TaPt (P4/nmm)

This crystal was derived from TaPd (P4/nmm) by replacing Pd by Pt.

Method
Structure relaxed by r2SCAN in our DFT code. Relaxed separately: the hybrid HSE06 (our DFT code).

Computing times, on virtual CPUs of a shared AMD EPYC server
Method | k-points | One run
r2SCAN (our DFT code) | 11×11×6 | 60 s on 1 CPU
mBEEF (VASP) | 11×11×6 | not given
SCAN (VASP) | 11×11×6 | not given
HSE06 (our DFT code) | 9×9×5 | 2 min on 2 CPUs
HSE12s (our DFT code) | 9×9×5 | 2.1 min on 2 CPUs
One run is the wall time to compute the 4-atom cell from scratch, at fixed geometry with those k-points, plus any analysis of its bands, orbitals and charges, which differs between methods.

The plasma energy is the unscreened one, from the bands' slopes on the Fermi surface, which was sampled on a fine grid of its own, and not on the k-mesh. It is not the plasmon's energy, which is shifted by transitions between bands. Among metals that have been measured, Drude fits to optical data mostly come within 10% of such values for simple and noble metals. They are up to about 40% lower for transition metals and their compounds, and lower still for strongly correlated ones. The mean over directions is a root mean square. Spin-orbit coupling can matter with Pt and Ta: in tests on metals with 5d elements, it lowered the plasma energy by 5% typically and 17% at most. The resistivity is only the part that phonons cause in a perfect, ordered crystal, by the Boltzmann equation with harmonic phonons and no thermal expansion. In tests, half of 74 compounds measured 1.1 to 2 times r2SCAN's value, or 1.2 to 2.1 times PBEsol's, in part from their defects. A quarter measured more, carbides often several times as much, and a few about a third less than was computed. Spin-orbit coupling is left out, and can matter with Pt or Ta: in tests with Ta, W, Re, Ir and Pt, leaving it out put the resistivity 4 to 36% low. The mean over directions is the inverse of the mean conductivity, and is near a polycrystal's value. HSE06 tends to make a metal's bands too wide and its moments too large, so a GGA is often nearer to measurement.

Structure
The crystal is tetragonal (P4/nmm). Its primitive cell in fractional coordinates:
a, b, c = 3.344, 3.344, 5.975 Å; α, β, γ = 90°, 90°, 90°
Pt 0.5 0 0.6361
Pt 0 0.5 0.3639
Ta 0.5 0 0.1489
Ta 0 0.5 0.8511

Properties
Formation energy (eV/atom): r2SCAN gives −0.679, HSE06 gives −0.785
Volume per atom (Å³): r2SCAN gives 16.70, HSE06 gives 16.63
Resistivity from phonons at 300 K (mean over directions), in μΩ cm: r2SCAN gives 14.3
Drude plasma energy (mean over directions), in eV: r2SCAN gives 5.22

It has no band gap in r2SCAN, and the states at the Fermi level are mainly Ta d and Pt d. It has none in HSE06 or HSE12s either.

Stability
At 0 K, r2SCAN finds no imaginary vibration in a supercell of 72 atoms.